Relaxed structures: BaNi2As2O8

In BaNi2As2O8, one As atom in 8 was replaced by P, Ge or Ir. All runs used one cell of 52 atoms, in which the atoms and the lattice relaxed.

BaNi2As2O8 (R-3), spin-polarized, relaxed in HSE06:
{"group": "R-3", "cell": {"a": 4.95, "c": 24.166}, "sites": [["As", "6c", 0, 0, 0.4283], ["Ba", "3a", 0, 0, 0], ["Ni", "6c", 0, 0, 0.1686], ["O", "6c", 0, 0, 0.3596], ["O", "18f", 0.0024, 0.3442, 0.2165]]}

P substituting for As in BaNi2As2O8 (R-3), 1 in 8, spin-polarized, relaxed in HSE06:
{"group": "R3", "cell": {"a": 9.865, "c": 24.104}, "sites": [["As", "3a", 0, 0, 0.427], ["As", "9b", 0.0008, 0.5015, 0.5724], ["As", "9b", 0.001, 0.501, 0.4289], ["Ba", "3a", 0, 0, 0.0017], ["Ba", "9b", 0.1661, 0.3367, 0.3313], ["Ni", "3a", 0, 0, 0.1696], ["Ni", "3a", 0, 0, 0.8326], ["Ni", "9b", 0.0032, 0.5009, 0.1688], ["Ni", "9b", 0.1672, 0.3357, 0.1649], ["O", "3a", 0, 0, 0.3581], ["O", "3a", 0, 0, 0.6328], ["O", "9b", 0.0003, 0.671, 0.7841], ["O", "9b", 0.001, 0.1714, 0.7846], ["O", "9b", 0.0012, 0.8274, 0.2175], ["O", "9b", 0.0021, 0.5011, 0.6412], ["O", "9b", 0.0023, 0.8347, 0.8839], ["O", "9b", 0.0033, 0.5018, 0.36], ["O", "9b", 0.0041, 0.1665, 0.4486], ["O", "9b", 0.0062, 0.3379, 0.8838], ["O", "9b", 0.1511, 0.1469, 0.5487], ["O", "9b", 0.1678, 0.006, 0.1173], ["P", "3a", 0, 0, 0.5699]]}

P substituting for As in BaNi2As2O8 (R-3), 1 in 8, spin-polarized, relaxed in PBEsol:
{"group": "R3", "cell": {"a": 9.814, "c": 23.511}, "sites": [["As", "3a", 0, 0, 0.4256], ["As", "9b", 0.0008, 0.5015, 0.5735], ["As", "9b", 0.0009, 0.501, 0.4279], ["Ba", "3a", 0, 0, 0.0013], ["Ba", "9b", 0.1668, 0.337, 0.3314], ["Ni", "3a", 0, 0, 0.1698], ["Ni", "3a", 0, 0, 0.8328], ["Ni", "9b", 0.0033, 0.5009, 0.1687], ["Ni", "9b", 0.1671, 0.3358, 0.1648], ["O", "3a", 0, 0, 0.3545], ["O", "3a", 0, 0, 0.6363], ["O", "9b", 0.0001, 0.6625, 0.1162], ["O", "9b", 0.0019, 0.5012, 0.6447], ["O", "9b", 0.002, 0.3379, 0.8849], ["O", "9b", 0.0029, 0.5015, 0.3567], ["O", "9b", 0.0043, 0.1709, 0.4473], ["O", "9b", 0.0056, 0.8314, 0.2186], ["O", "9b", 0.1537, 0.1494, 0.5498], ["O", "9b", 0.1635, 0.0018, 0.1165], ["O", "9b", 0.1654, 0.1634, 0.885], ["O", "9b", 0.1662, 0.4962, 0.4503], ["P", "3a", 0, 0, 0.5713]]}

P substituting for As in BaNi2As2O8 (R-3), 1 in 8, spin-polarized, relaxed in r2SCAN:
{"group": "R3", "cell": {"a": 9.858, "c": 23.681}, "sites": [["As", "3a", 0, 0, 0.9256], ["As", "9b", 0.0007, 0.5014, 0.0736], ["As", "9b", 0.0008, 0.5009, 0.9278], ["Ba", "3a", 0, 0, 0.5014], ["Ba", "9b", 0.167, 0.337, 0.8317], ["Ni", "3a", 0, 0, 0.3326], ["Ni", "3a", 0, 0, 0.6697], ["Ni", "9b", 0.0032, 0.5009, 0.6688], ["Ni", "9b", 0.1672, 0.3359, 0.6648], ["O", "3a", 0, 0, 0.1352], ["O", "3a", 0, 0, 0.8555], ["O", "9b", 0.0011, 0.8348, 0.3848], ["O", "9b", 0.0017, 0.501, 0.1438], ["O", "9b", 0.0026, 0.8286, 0.7183], ["O", "9b", 0.0028, 0.5015, 0.8576], ["O", "9b", 0.0042, 0.6678, 0.9498], ["O", "9b", 0.0043, 0.1679, 0.9476], ["O", "9b", 0.0048, 0.3379, 0.3847], ["O", "9b", 0.1519, 0.1476, 0.0495], ["O", "9b", 0.1633, 0.4962, 0.9504], ["O", "9b", 0.1664, 0.0045, 0.6166], ["P", "3a", 0, 0, 0.0711]]}

Ge substituting for As in BaNi2As2O8 (R-3), 1 in 8, spin-polarized, relaxed in HSE06:
{"group": "R3", "cell": {"a": 9.877, "c": 24.362}, "sites": [["As", "3a", 0, 0, 0.4287], ["As", "9b", 0.0005, 0.5003, 0.5714], ["As", "9b", 0.1649, 0.3342, 0.7625], ["Ba", "3a", 0, 0, 0.9994], ["Ba", "9b", 0.1704, 0.8257, 0.3316], ["Ge", "3a", 0, 0, 0.5707], ["Ni", "3a", 0, 0, 0.1689], ["Ni", "3a", 0, 0, 0.8312], ["Ni", "9b", 0.0008, 0.501, 0.1686], ["Ni", "9b", 0.1663, 0.8321, 0.1656], ["O", "3a", 0, 0, 0.3608], ["O", "3a", 0, 0, 0.6411], ["O", "9b", 0.0029, 0.503, 0.6395], ["O", "9b", 0.0031, 0.165, 0.4515], ["O", "9b", 0.0033, 0.6737, 0.7836], ["O", "9b", 0.0041, 0.337, 0.8834], ["O", "9b", 0.0055, 0.838, 0.8822], ["O", "9b", 0.1613, 0.4938, 0.4508], ["O", "9b", 0.1634, 0.6684, 0.8829], ["O", "9b", 0.1643, 0.3357, 0.6943], ["O", "9b", 0.1656, 0.6704, 0.2136], ["O", "9b", 0.1674, 0.0025, 0.1183]]}

Ge substituting for As in BaNi2As2O8 (R-3), 1 in 8, spin-polarized, relaxed in PBEsol:
{"group": "R3", "cell": {"a": 9.825, "c": 23.818}, "sites": [["As", "3a", 0, 0, 0.4281], ["As", "9b", 0.0003, 0.5007, 0.5723], ["As", "9b", 0.165, 0.3342, 0.7616], ["Ba", "3a", 0, 0, 0.9993], ["Ba", "9b", 0.1705, 0.8256, 0.3313], ["Ge", "3a", 0, 0, 0.5705], ["Ni", "3a", 0, 0, 0.1688], ["Ni", "3a", 0, 0, 0.8312], ["Ni", "9b", 0.0008, 0.5007, 0.1688], ["Ni", "9b", 0.1667, 0.8324, 0.1657], ["O", "3a", 0, 0, 0.3581], ["O", "3a", 0, 0, 0.6431], ["O", "9b", 0.0004, 0.3372, 0.8843], ["O", "9b", 0.0008, 0.8379, 0.8832], ["O", "9b", 0.0018, 0.1648, 0.1174], ["O", "9b", 0.0021, 0.5026, 0.6425], ["O", "9b", 0.0031, 0.833, 0.217], ["O", "9b", 0.0033, 0.1697, 0.451], ["O", "9b", 0.004, 0.6678, 0.4496], ["O", "9b", 0.1611, 0.6705, 0.2144], ["O", "9b", 0.1648, 0.3358, 0.6913], ["O", "9b", 0.1656, 0.4938, 0.45]]}

Ge substituting for As in BaNi2As2O8 (R-3), 1 in 8, spin-polarized, relaxed in r2SCAN:
{"group": "R3", "cell": {"a": 9.866, "c": 23.919}, "sites": [["As", "3a", 0, 0, 0.4275], ["As", "9b", 0.0002, 0.5004, 0.5726], ["As", "9b", 0.165, 0.3342, 0.7613], ["Ba", "3a", 0, 0, 0.9994], ["Ba", "9b", 0.1702, 0.8265, 0.3315], ["Ge", "3a", 0, 0, 0.5713], ["Ni", "3a", 0, 0, 0.1689], ["Ni", "3a", 0, 0, 0.8313], ["Ni", "9b", 0.0011, 0.501, 0.1688], ["Ni", "9b", 0.1667, 0.8321, 0.1656], ["O", "3a", 0, 0, 0.3583], ["O", "3a", 0, 0, 0.6432], ["O", "9b", 0.0008, 0.3303, 0.2175], ["O", "9b", 0.0018, 0.5023, 0.642], ["O", "9b", 0.0018, 0.6723, 0.7829], ["O", "9b", 0.0035, 0.1668, 0.4506], ["O", "9b", 0.004, 0.838, 0.8832], ["O", "9b", 0.1627, 0.4938, 0.4501], ["O", "9b", 0.1633, 0.6667, 0.8836], ["O", "9b", 0.1641, 0.6706, 0.2143], ["O", "9b", 0.1649, 0.3361, 0.6918], ["O", "9b", 0.1659, 0.0009, 0.1174]]}

Ir substituting for As in BaNi2As2O8 (R-3), 1 in 8, spin-polarized, relaxed in HSE06:
{"group": "R3", "cell": {"a": 9.936, "c": 24.174}, "sites": [["As", "3a", 0, 0, 0.4302], ["As", "9b", 0.1664, 0.8328, 0.761], ["As", "9b", 0.1672, 0.3348, 0.9045], ["Ba", "3a", 0, 0, 0.9987], ["Ba", "9b", 0.0162, 0.5079, 0.0052], ["Ir", "3a", 0, 0, 0.5802], ["Ni", "3a", 0, 0, 0.1676], ["Ni", "3a", 0, 0, 0.8311], ["Ni", "9b", 0.0005, 0.4995, 0.8312], ["Ni", "9b", 0.1666, 0.3345, 0.5019], ["O", "3a", 0, 0, 0.3609], ["O", "3a", 0, 0, 0.652], ["O", "9b", 0.0007, 0.6721, 0.7824], ["O", "9b", 0.0023, 0.1728, 0.7831], ["O", "9b", 0.005, 0.1673, 0.4486], ["O", "9b", 0.0055, 0.3376, 0.8831], ["O", "9b", 0.0072, 0.8388, 0.8833], ["O", "9b", 0.1638, 0.6687, 0.8822], ["O", "9b", 0.1668, 0.3347, 0.6923], ["O", "9b", 0.167, 0.6699, 0.2114], ["O", "9b", 0.1681, 0.8302, 0.9734], ["O", "9b", 0.1684, 0.0061, 0.1163]]}

Ir substituting for As in BaNi2As2O8 (R-3), 1 in 8, spin-polarized, relaxed in PBEsol:
{"group": "R3", "cell": {"a": 9.867, "c": 23.586}, "sites": [["As", "3a", 0, 0, 0.9295], ["As", "9b", 0.1661, 0.3342, 0.4056], ["As", "9b", 0.1665, 0.833, 0.2598], ["Ba", "3a", 0, 0, 0.4997], ["Ba", "9b", 0.0126, 0.506, 0.5042], ["Ir", "3a", 0, 0, 0.082], ["Ni", "3a", 0, 0, 0.3308], ["Ni", "3a", 0, 0, 0.6676], ["Ni", "9b", 0.0003, 0.5008, 0.6687], ["Ni", "9b", 0.1663, 0.8323, 0.665], ["O", "3a", 0, 0, 0.1568], ["O", "3a", 0, 0, 0.8581], ["O", "9b", 0.0021, 0.8324, 0.7166], ["O", "9b", 0.003, 0.8388, 0.3839], ["O", "9b", 0.0045, 0.3334, 0.7177], ["O", "9b", 0.0046, 0.1715, 0.9484], ["O", "9b", 0.0047, 0.6704, 0.9478], ["O", "9b", 0.1639, 0.6696, 0.7115], ["O", "9b", 0.1642, 0.0017, 0.6153], ["O", "9b", 0.1645, 0.4956, 0.9487], ["O", "9b", 0.1669, 0.3347, 0.1887], ["O", "9b", 0.1678, 0.8313, 0.4767]]}

Ir substituting for As in BaNi2As2O8 (R-3), 1 in 8, spin-polarized, relaxed in r2SCAN:
{"group": "R3", "cell": {"a": 9.926, "c": 23.681}, "sites": [["As", "3a", 0, 0, 0.9291], ["As", "9b", 0.0001, 0.5003, 0.9262], ["As", "9b", 0.1666, 0.3342, 0.4058], ["Ba", "3a", 0, 0, 0.4993], ["Ba", "9b", 0.0135, 0.5064, 0.5035], ["Ir", "3a", 0, 0, 0.0817], ["Ni", "3a", 0, 0, 0.3307], ["Ni", "3a", 0, 0, 0.6675], ["Ni", "9b", 0.0005, 0.5001, 0.3313], ["Ni", "9b", 0.1669, 0.3339, 0.0021], ["O", "3a", 0, 0, 0.1558], ["O", "3a", 0, 0, 0.8584], ["O", "9b", 0.0005, 0.1716, 0.2822], ["O", "9b", 0.001, 0.3297, 0.7176], ["O", "9b", 0.0047, 0.667, 0.9482], ["O", "9b", 0.0047, 0.1682, 0.9485], ["O", "9b", 0.006, 0.8392, 0.3839], ["O", "9b", 0.1641, 0.6677, 0.3833], ["O", "9b", 0.1642, 0.6702, 0.7125], ["O", "9b", 0.1665, 0.3337, 0.1893], ["O", "9b", 0.1671, 0.0047, 0.6152], ["O", "9b", 0.1675, 0.8311, 0.4762]]}
